Zr3Ta3Ir2 (R32)

Zr3Ta3Ir2 was derived from Nb3Ir (Pm-3n) by replacing Nb by Zr, then replacing 50% of the Zr by Ta in an ordered pattern.

r2SCAN: meta-GGA DFT (VASP), gave the structure
HSE06: hybrid DFT (VASP), at the r2SCAN geometry
PBEsol: plane-wave DFT (VASP), relaxed for itself

Computing times, on virtual CPUs of a shared Intel Xeon server
Method | k-points | One run
r2SCAN (VASP) | 7×7×7 | not given
r2SCAN (GPAW) | 7×7×7 | 4 min on 8 CPUs
PBEsol (VASP) | 7×7×7 | not given
MS2 (VASP) | 7×7×7 | not given
HSE06 (VASP) | 6×6×6 | not given
One run is the wall time to compute the 8-atom cell from scratch, at fixed geometry with those k-points, plus any analysis of its bands, orbitals and charges, which differs between methods. HSE06 (VASP) takes its exact exchange from every second k-point along each axis.

HSE06 tends to make a metal's bands too wide and its moments too large, so a GGA is often nearer to measurement. The density of states is a broadened average over interpolated bands, and can be 20% or more from the value at the Fermi level itself.

The crystal is trigonal (R32). Its primitive cell in JSON:
{"lattice_angstrom": [[5.268, 0.0111, 0.0111], [0.0111, 5.268, -0.0111], [0.0111, -0.0111, 5.268]], "species": ["Ta", "Ta", "Ta", "Zr", "Zr", "Zr", "Ir", "Ir"], "fractional": [[0.25, 0.997, 0.503], [0.497, 0.75, 0.997], [0.003, 0.503, 0.75], [0.75, 0.0002, 0.4998], [0.5002, 0.25, 0.0002], [0.9998, 0.4998, 0.25], [0.005, 0.995, 0.995], [0.495, 0.505, 0.505]]}

Method | Formation energy (eV/atom) | Volume per atom (Å³) | Density of states within 0.4 eV of E_F (states/eV per atom)
r2SCAN | −0.458 | 18.27 | 0.77
HSE06 | n/a | n/a | 0.55
PBEsol | −0.421 | 17.85 | 0.80

It has no band gap in r2SCAN, and the states at the Fermi level are mainly Ta d and Zr d. It has none in HSE06 either.

At 0 K, the machine-learned potential PET-OMat-S finds no imaginary vibration in a supercell of 64 atoms. Its r2SCAN energy of mixing from Zr3Ir and Ta3Ir in the Pm-3n structure is +57 meV/atom.